Relaxed structures: TiNbCo4

Shear strain was applied to TiNbCo4 between [1-100] and [0001]. The strain is the decrease of the right angle between them, in hundredths of a radian. Indices refer to the conventional cell of the ordered crystal (R-3m). On the cubic axes of the simpler crystal in which Ti and Nb aren't told apart, [0001] is of the type <111> and [1-100] is of the type <211>. Only the atoms relaxed in the strained cells.

TiNbCo4 (R-3m), relaxed in PBEsol (VASP):
{"group": "R-3m", "cell": {"a": 4.662, "c": 22.832}, "sites": [["Co", "3a", 0, 0, 0], ["Co", "3b", 0, 0, 0.5], ["Co", "18h", 0.0024, 0.5012, 0.2499], ["Nb", "6c", 0, 0, 0.3085], ["Ti", "6c", 0, 0, 0.1831]]}

TiNbCo4 (R-3m), +0.75% shear strain between [1-100] and [0001], relaxed in r2SCAN (VASP):
{"group": "C2/m", "cell": {"a": 8.117, "b": 4.686, "c": 8.096, "beta": 109.09}, "sites": [["Co", "2a", 0, 0, 0], ["Co", "2d", 0, 0.5, 0.5], ["Co", "4i", 0.249, 0.5, 0.7494], ["Co", "8j", 0.0016, 0.2523, 0.7501], ["Nb", "4i", 0.1918, 0.5, 0.076], ["Ti", "4i", 0.1823, 0, 0.5476]]}

TiNbCo4 (R-3m), +0.75% shear strain between [1-100] and [0001], relaxed in PBEsol (VASP):
{"group": "C2/m", "cell": {"a": 8.075, "b": 4.662, "c": 8.054, "beta": 109.1}, "sites": [["Co", "2a", 0, 0, 0], ["Co", "2d", 0, 0.5, 0.5], ["Co", "4i", 0.2493, 0.5, 0.7492], ["Co", "8j", 0.0013, 0.2517, 0.7499], ["Nb", "4i", 0.1913, 0.5, 0.0745], ["Ti", "4i", 0.1829, 0, 0.5492]]}

TiNbCo4 (R-3m), +1.5% shear strain between [1-100] and [0001], relaxed in r2SCAN (VASP):
{"group": "C2/m", "cell": {"a": 8.117, "b": 4.686, "c": 8.077, "beta": 108.71}, "sites": [["Co", "2a", 0, 0, 0], ["Co", "2d", 0, 0.5, 0.5], ["Co", "4i", 0.2496, 0.5, 0.7487], ["Co", "8j", 0.0025, 0.2523, 0.7505], ["Nb", "4i", 0.1915, 0.5, 0.076], ["Ti", "4i", 0.1821, 0, 0.5475]]}

TiNbCo4 (R-3m), +1.5% shear strain between [1-100] and [0001], relaxed in PBEsol (VASP):
{"group": "C2/m", "cell": {"a": 8.075, "b": 4.662, "c": 8.035, "beta": 108.71}, "sites": [["Co", "2a", 0, 0, 0], ["Co", "2d", 0, 0.5, 0.5], ["Co", "4i", 0.2498, 0.5, 0.7486], ["Co", "8j", 0.0022, 0.2517, 0.7502], ["Nb", "4i", 0.1911, 0.5, 0.0745], ["Ti", "4i", 0.1827, 0, 0.5492]]}

TiNbCo4 (R-3m), +2.25% shear strain between [1-100] and [0001], relaxed in r2SCAN (VASP):
{"group": "C2/m", "cell": {"a": 8.118, "b": 4.686, "c": 8.058, "beta": 108.33}, "sites": [["Co", "2a", 0, 0, 0], ["Co", "2d", 0, 0.5, 0.5], ["Co", "4i", 0.2498, 0, 0.2519], ["Co", "8j", 0.0035, 0.2523, 0.7508], ["Nb", "4i", 0.1913, 0.5, 0.076], ["Ti", "4i", 0.1818, 0, 0.5474]]}

TiNbCo4 (R-3m), +2.25% shear strain between [1-100] and [0001], relaxed in PBEsol (VASP):
{"group": "C2/m", "cell": {"a": 8.076, "b": 4.662, "c": 8.016, "beta": 108.33}, "sites": [["Co", "2a", 0, 0, 0], ["Co", "2d", 0, 0.5, 0.5], ["Co", "4i", 0.2495, 0, 0.2521], ["Co", "8j", 0.0033, 0.2517, 0.7506], ["Nb", "4i", 0.1908, 0.5, 0.0745], ["Ti", "4i", 0.1825, 0, 0.5492]]}
